Relaxed structures: Ag2Pd3Zn

In Ag2Pd3Zn, every Pd atom was replaced by Ni, Cu or Au. Each began in the structure of Ag2Pd3Zn, and the atoms and the lattice relaxed within its symmetry.

Ag2Pd3Zn (P4/mmm), relaxed in r2SCAN (our DFT code):
{"group": "P4/mmm", "cell": {"a": 2.917, "c": 10.822}, "sites": [["Ag", "2g", 0, 0, 0.1756], ["Pd", "1c", 0.5, 0.5, 0], ["Pd", "2h", 0.5, 0.5, 0.356], ["Zn", "1b", 0, 0, 0.5]]}

Ag2Pd3Zn (P4/mmm), relaxed in PBEsol (our DFT code):
{"group": "P4/mmm", "cell": {"a": 2.878, "c": 10.817}, "sites": [["Ag", "2g", 0, 0, 0.1751], ["Pd", "1c", 0.5, 0.5, 0], ["Pd", "2h", 0.5, 0.5, 0.3543], ["Zn", "1b", 0, 0, 0.5]]}

Ag2Pd3Zn (P4/mmm), relaxed in optB86b-vdW (VASP):
{"group": "P4/mmm", "cell": {"a": 2.911, "c": 10.851}, "sites": [["Ag", "2g", 0, 0, 0.1749], ["Pd", "1c", 0.5, 0.5, 0], ["Pd", "2h", 0.5, 0.5, 0.3541], ["Zn", "1b", 0, 0, 0.5]]}

Ag2Pd3Zn (P4/mmm), relaxed in MS-B86bl (VASP):
{"group": "P4/mmm", "cell": {"a": 2.898, "c": 10.9}, "sites": [["Ag", "2g", 0, 0, 0.1753], ["Pd", "1c", 0.5, 0.5, 0], ["Pd", "2h", 0.5, 0.5, 0.3548], ["Zn", "1b", 0, 0, 0.5]]}

Ag2Pd3Zn (P4/mmm), relaxed in r2SCAN+rVV10 (our DFT code):
{"group": "P4/mmm", "cell": {"a": 2.897, "c": 10.79}, "sites": [["Ag", "2g", 0, 0, 0.1755], ["Pd", "1c", 0.5, 0.5, 0], ["Pd", "2h", 0.5, 0.5, 0.3555], ["Zn", "1b", 0, 0, 0.5]]}

Ag2Pd3Zn (P4/mmm), relaxed in HISS+SOC (our DFT code):
{"group": "P4/mmm", "cell": {"a": 2.993, "c": 10.427}, "sites": [["Ag", "2g", 0, 0, 0.1747], ["Pd", "1c", 0.5, 0.5, 0], ["Pd", "2h", 0.5, 0.5, 0.3564], ["Zn", "1b", 0, 0, 0.5]]}

Ag2Pd3Zn (P4/mmm), relaxed in LDA (SIESTA):
{"group": "P4/mmm", "cell": {"a": 2.84, "c": 10.743}, "sites": [["Ag", "2g", 0, 0, 0.1752], ["Pd", "1c", 0.5, 0.5, 0], ["Pd", "2h", 0.5, 0.5, 0.3546], ["Zn", "1b", 0, 0, 0.5]]}

Ag2Ni3Zn (P4/mmm), relaxed in PBEsol (our DFT code):
{"group": "P4/mmm", "cell": {"a": 2.731, "c": 10.285}, "sites": [["Ag", "2g", 0, 0, 0.1757], ["Ni", "1c", 0.5, 0.5, 0], ["Ni", "2h", 0.5, 0.5, 0.3542], ["Zn", "1b", 0, 0, 0.5]]}

Ag2Ni3Zn (P4/mmm), relaxed in r2SCAN+rVV10 (our DFT code):
{"group": "P4/mmm", "cell": {"a": 2.742, "c": 10.235}, "sites": [["Ag", "2g", 0, 0, 0.1763], ["Ni", "1c", 0.5, 0.5, 0], ["Ni", "2h", 0.5, 0.5, 0.3556], ["Zn", "1b", 0, 0, 0.5]]}

Ag2Ni3Zn (P4/mmm), relaxed in HSE06 (our DFT code) (doubtful: it relaxed to a cell whose proportions differ from the given one's by over 8%):
{"group": "P4/mmm", "cell": {"a": 2.912, "c": 9.355}, "sites": [["Ag", "2g", 0, 0, 0.1744], ["Ni", "1c", 0.5, 0.5, 0], ["Ni", "2h", 0.5, 0.5, 0.3572], ["Zn", "1b", 0, 0, 0.5]]}

Ag2Ni3Zn (P4/mmm), relaxed in HISS+SOC (our DFT code) (doubtful: it relaxed to a cell whose proportions differ from the given one's by over 8%):
{"group": "P4/mmm", "cell": {"a": 2.903, "c": 9.347}, "sites": [["Ag", "2g", 0, 0, 0.1748], ["Ni", "1c", 0.5, 0.5, 0], ["Ni", "2h", 0.5, 0.5, 0.3581], ["Zn", "1b", 0, 0, 0.5]]}

Ag2Cu3Zn (P4/mmm), relaxed in PBEsol (our DFT code):
{"group": "P4/mmm", "cell": {"a": 2.768, "c": 10.552}, "sites": [["Ag", "2g", 0, 0, 0.1736], ["Cu", "1c", 0.5, 0.5, 0], ["Cu", "2h", 0.5, 0.5, 0.3492], ["Zn", "1b", 0, 0, 0.5]]}

Ag2Cu3Zn (P4/mmm), relaxed in r2SCAN+rVV10 (our DFT code):
{"group": "P4/mmm", "cell": {"a": 2.774, "c": 10.559}, "sites": [["Ag", "2g", 0, 0, 0.1741], ["Cu", "1c", 0.5, 0.5, 0], ["Cu", "2h", 0.5, 0.5, 0.3503], ["Zn", "1b", 0, 0, 0.5]]}

Ag2Cu3Zn (P4/mmm), relaxed in HSE06 (our DFT code):
{"group": "P4/mmm", "cell": {"a": 2.847, "c": 10.582}, "sites": [["Ag", "2g", 0, 0, 0.1742], ["Cu", "1c", 0.5, 0.5, 0], ["Cu", "2h", 0.5, 0.5, 0.3494], ["Zn", "1b", 0, 0, 0.5]]}

Ag2Cu3Zn (P4/mmm), relaxed in HISS+SOC (our DFT code):
{"group": "P4/mmm", "cell": {"a": 2.847, "c": 10.537}, "sites": [["Ag", "2g", 0, 0, 0.1748], ["Cu", "1c", 0.5, 0.5, 0], ["Cu", "2h", 0.5, 0.5, 0.3504], ["Zn", "1b", 0, 0, 0.5]]}

Ag2Cu3Zn (P4/mmm), relaxed in LDA (SIESTA):
{"group": "P4/mmm", "cell": {"a": 2.754, "c": 10.258}, "sites": [["Ag", "2g", 0, 0, 0.1746], ["Cu", "1c", 0.5, 0.5, 0], ["Cu", "2h", 0.5, 0.5, 0.3507], ["Zn", "1b", 0, 0, 0.5]]}

Ag2Au3Zn (P4/mmm), relaxed in PBEsol (our DFT code):
{"group": "P4/mmm", "cell": {"a": 2.876, "c": 11.814}, "sites": [["Ag", "2g", 0, 0, 0.1727], ["Au", "1c", 0.5, 0.5, 0], ["Au", "2h", 0.5, 0.5, 0.3485], ["Zn", "1b", 0, 0, 0.5]]}

Ag2Au3Zn (P4/mmm), relaxed in optB86b-vdW (VASP):
{"group": "P4/mmm", "cell": {"a": 2.908, "c": 11.894}, "sites": [["Ag", "2g", 0, 0, 0.1726], ["Au", "1c", 0.5, 0.5, 0], ["Au", "2h", 0.5, 0.5, 0.3483], ["Zn", "1b", 0, 0, 0.5]]}

Ag2Au3Zn (P4/mmm), relaxed in MS-B86bl (VASP):
{"group": "P4/mmm", "cell": {"a": 2.891, "c": 11.876}, "sites": [["Ag", "2g", 0, 0, 0.1729], ["Au", "1c", 0.5, 0.5, 0], ["Au", "2h", 0.5, 0.5, 0.3492], ["Zn", "1b", 0, 0, 0.5]]}

Ag2Au3Zn (P4/mmm), relaxed in r2SCAN+rVV10 (our DFT code):
{"group": "P4/mmm", "cell": {"a": 2.891, "c": 11.838}, "sites": [["Ag", "2g", 0, 0, 0.1733], ["Au", "1c", 0.5, 0.5, 0], ["Au", "2h", 0.5, 0.5, 0.3498], ["Zn", "1b", 0, 0, 0.5]]}

Ag2Au3Zn (P4/mmm), relaxed in HSE06 (our DFT code):
{"group": "P4/mmm", "cell": {"a": 2.914, "c": 12.017}, "sites": [["Ag", "2g", 0, 0, 0.1729], ["Au", "1c", 0.5, 0.5, 0], ["Au", "2h", 0.5, 0.5, 0.3493], ["Zn", "1b", 0, 0, 0.5]]}

Ag2Au3Zn (P4/mmm), relaxed in HISS+SOC (our DFT code):
{"group": "P4/mmm", "cell": {"a": 2.9, "c": 11.983}, "sites": [["Ag", "2g", 0, 0, 0.1735], ["Au", "1c", 0.5, 0.5, 0], ["Au", "2h", 0.5, 0.5, 0.3503], ["Zn", "1b", 0, 0, 0.5]]}

Ag2Au3Zn (P4/mmm), relaxed in LDA (SIESTA):
{"group": "P4/mmm", "cell": {"a": 2.874, "c": 11.55}, "sites": [["Ag", "2g", 0, 0, 0.1733], ["Au", "1c", 0.5, 0.5, 0], ["Au", "2h", 0.5, 0.5, 0.3494], ["Zn", "1b", 0, 0, 0.5]]}

Ag2Au3Zn (P4/mmm), held on the lattice of Ag2Pd3Zn, relaxed in r2SCAN (our DFT code):
{"group": "P4/mmm", "cell": {"a": 2.916, "c": 10.828}, "sites": [["Ag", "2g", 0, 0, 0.1734], ["Au", "1c", 0.5, 0.5, 0], ["Au", "2h", 0.5, 0.5, 0.3501], ["Zn", "1b", 0, 0, 0.5]]}

Ag2Au3Zn (P4/mmm), held on the lattice of Ag2Pd3Zn, relaxed in PBEsol (our DFT code):
{"group": "P4/mmm", "cell": {"a": 2.878, "c": 10.817}, "sites": [["Ag", "2g", 0, 0, 0.1729], ["Au", "1c", 0.5, 0.5, 0], ["Au", "2h", 0.5, 0.5, 0.349], ["Zn", "1b", 0, 0, 0.5]]}

Ag2Au3Zn (P4/mmm), held on the lattice of Ag2Pd3Zn, relaxed in r2SCAN+rVV10 (our DFT code):
{"group": "P4/mmm", "cell": {"a": 2.897, "c": 10.79}, "sites": [["Ag", "2g", 0, 0, 0.1733], ["Au", "1c", 0.5, 0.5, 0], ["Au", "2h", 0.5, 0.5, 0.3498], ["Zn", "1b", 0, 0, 0.5]]}

Ag2Au3Zn (P4/mmm), held on the lattice of Ag2Pd3Zn, relaxed in HSE06 (our DFT code):
{"group": "P4/mmm", "cell": {"a": 2.991, "c": 10.462}, "sites": [["Ag", "2g", 0, 0, 0.1731], ["Au", "1c", 0.5, 0.5, 0], ["Au", "2h", 0.5, 0.5, 0.3501], ["Zn", "1b", 0, 0, 0.5]]}

Ag2Au3Zn (P4/mmm), held on the lattice of Ag2Pd3Zn, relaxed in HISS+SOC (our DFT code):
{"group": "P4/mmm", "cell": {"a": 2.993, "c": 10.424}, "sites": [["Ag", "2g", 0, 0, 0.1736], ["Au", "1c", 0.5, 0.5, 0], ["Au", "2h", 0.5, 0.5, 0.351], ["Zn", "1b", 0, 0, 0.5]]}

Ag2Au3Zn (P4/mmm), held on the lattice of Ag2Pd3Zn, relaxed in LDA (SIESTA):
{"group": "P4/mmm", "cell": {"a": 2.839, "c": 10.744}, "sites": [["Ag", "2g", 0, 0, 0.173], ["Au", "1c", 0.5, 0.5, 0], ["Au", "2h", 0.5, 0.5, 0.3487], ["Zn", "1b", 0, 0, 0.5]]}
